Hexagonal W3Mo5N8 from first principles

The starting structure is that of MoN (P6_3/mmc), with 3/8 of the Mo replaced by W in one ordered arrangement.

r2SCAN: meta-GGA DFT (VASP), gave the structure
PBEsol: plane-wave DFT (VASP), relaxed for itself
MACE-MPA-0: machine-learned potential, relaxed for itself

Computing times, on virtual CPUs of a shared Intel Xeon server
Method | k-points | One run
r2SCAN (VASP) | 13×13×2 | 3.3 min on 8 CPUs
PBEsol (VASP) | 13×13×2 | 3.6 min on 6 CPUs
MACE-MPA-0 | n/a | under 1 s on 1 CPU
One run is the wall time to compute the 16-atom cell from scratch, at fixed geometry with those k-points, plus any analysis of its bands, orbitals and charges, which differs between methods.

The density of states is a broadened average over interpolated bands, and can be 20% or more from the value at the Fermi level itself. The k-mesh alone can make changes of about 3% in the density of states, so its trend here is hardly resolved.

The crystal is hexagonal (P-6m2). Its primitive cell in extended XYZ format, in Å:
16
Lattice="1.4237 -2.4659 0 1.4237 2.4659 0 0 0 22.9818" pbc="T T T"
N 1.424 0.822 1.369
N 1.424 -0.822 4.378
N 1.424 -0.822 7.151
N 1.424 0.822 21.613
N 1.424 0.822 12.86
N 1.424 -0.822 15.83
N 1.424 -0.822 18.604
N 1.424 0.822 10.122
Mo 0 0 5.787
Mo 0 0 11.491
Mo 0 0 17.194
Mo 0 0 14.343
Mo 0 0 8.639
W 0 0 0
W 0 0 2.918
W 0 0 20.064

Method | Formation energy (eV/atom) | Volume per atom (Å³) | Bulk modulus (GPa) | Density of states within 0.4 eV of E_F (states/eV per atom)
r2SCAN | −0.429 | 10.09 | n/a | 0.36
PBEsol | −0.541 | 9.90 | n/a | 0.38
MACE-MPA-0 | −0.351 | 9.92 | 449 | n/a

It has no band gap in r2SCAN, and the states at the Fermi level are mainly Mo d and W d.

At 0 K, MACE-MPA-0 finds no imaginary vibration in a supercell of 64 atoms.